Tetragonal Cs3Ag2Cl2Br3 from first principles

The starting structure is a calculated one from the Alexandria database (agm004487652).

Method
Our DFT code relaxed the cell in r2SCAN, with our DFT code's soft PAW datasets, plane waves to 500 eV, Gaussian smearing of 0.02 eV. A copy was also relaxed with the hybrid HSE06 (VASP) and PBEsol (our DFT code).

Computing times, on virtual CPUs of a shared AMD EPYC server
Method | k-points | One run
r2SCAN (our DFT code) | 5×5×5 | 71 s on 1 CPU
PBEsol (our DFT code) | 5×5×5 | 33 s on 1 CPU
r2SCAN+D4 (our DFT code) | 5×5×5 | 51 s on 1 CPU
rMS-RPBEl (VASP) | 5×5×5 | not given
DD-r2SCANH (VASP) | 3×3×3 | not given
HSE06 (VASP) | 3×3×3 | not given
One run is the wall time to compute the 10-atom cell from scratch, at fixed geometry with those k-points, plus any analysis of its bands, orbitals and charges, which differs between methods. One run of DD-r2SCANH (VASP) leaves out the run for its permittivity. Semilocal runs correct the energies, forces and stresses of HSE06 (VASP) for a coarse k-mesh, and a single run's time leaves them out.

The formation energy's elemental references include the Br2 molecule. The HSE06 k-mesh is coarse, which can put its gap about 0.05 eV off.

Structure
The crystal is tetragonal (I4/mmm). Its primitive cell in extended XYZ format, in Å:
10
Lattice="0 -5.1618 0 -5.1618 0 0 2.5809 -2.5809 -14.0463" pbc="T T T"
Cl -2.581 -5.162 -7.023
Cl 0 -2.581 -7.023
Br -2.581 -2.581 0
Br -2.581 -2.581 -10.531
Br 0 -5.162 -3.515
Ag -2.581 -2.581 -7.884
Ag 0 -5.162 -6.163
Cs 0 0 0
Cs -2.581 -2.581 -3.999
Cs 0 -5.162 -10.047

Properties
Property | r2SCAN | HSE06 | PBEsol
Band gap (eV) | 2.71 | 3.52 | 2.08
Formation energy (eV/atom) | −1.546 | −1.438 | −1.343
Volume per atom (Å³) | 37.42 | 38.26 | 35.51
Harmonic-mean electron mass (m_e) | 0.397 | 0.386 | 0.355
Harmonic-mean hole mass (m_e) | 1.42 | 1.28 | 1.33
Mean electronic permittivity | 2.88 | n/a | 3.24

In r2SCAN the gap is indirect; the valence edge is mainly Cl p and Ag d. The hybrid DD-r2SCANH in the program VASP disagrees on the band gap, giving 5.39 eV. rMS-RPBEl in the program VASP disagrees on the volume per atom, giving 41.81 Å³.

Stability
At 0 K, r2SCAN finds a vibration that is very soft or unstable.